Relaxed structures: EuAl2Si2

A uniaxial stress strained EuAl2Si2 along [0001]. Positive strain is tensile. The atoms and the rest of the lattice relaxed, so that the only stress is the imposed one.

EuAl2Si2 (P-3m1), +0.5% uniaxial strain along [0001], spin-polarized, relaxed in PBE (VASP):
{"group": "P-3m1", "cell": {"a": 4.188, "c": 7.037}, "sites": [["Al", "2d", "1/3", "2/3", 0.6335], ["Eu", "1a", 0, 0, 0], ["Si", "2d", "1/3", "2/3", 0.2653]]}

EuAl2Si2 (P-3m1), +1% uniaxial strain along [0001], spin-polarized, relaxed in PBE (VASP):
{"group": "P-3m1", "cell": {"a": 4.184, "c": 7.072}, "sites": [["Al", "2d", "1/3", "2/3", 0.6328], ["Eu", "1a", 0, 0, 0], ["Si", "2d", "1/3", "2/3", 0.2658]]}

EuAl2Si2 (P-3m1), +1.5% uniaxial strain along [0001], spin-polarized, relaxed in PBE (VASP):
{"group": "P-3m1", "cell": {"a": 4.181, "c": 7.107}, "sites": [["Al", "2d", "1/3", "2/3", 0.6321], ["Eu", "1a", 0, 0, 0], ["Si", "2d", "1/3", "2/3", 0.2662]]}

EuAl2Si2 (P-3m1), +1.5% uniaxial strain along [0001], other dimensions held, spin-polarized, relaxed in PBE (VASP):
{"group": "P-3m1", "cell": {"a": 4.192, "c": 7.107}, "sites": [["Al", "2d", "1/3", "2/3", 0.6325], ["Eu", "1a", 0, 0, 0], ["Si", "2d", "1/3", "2/3", 0.2665]]}
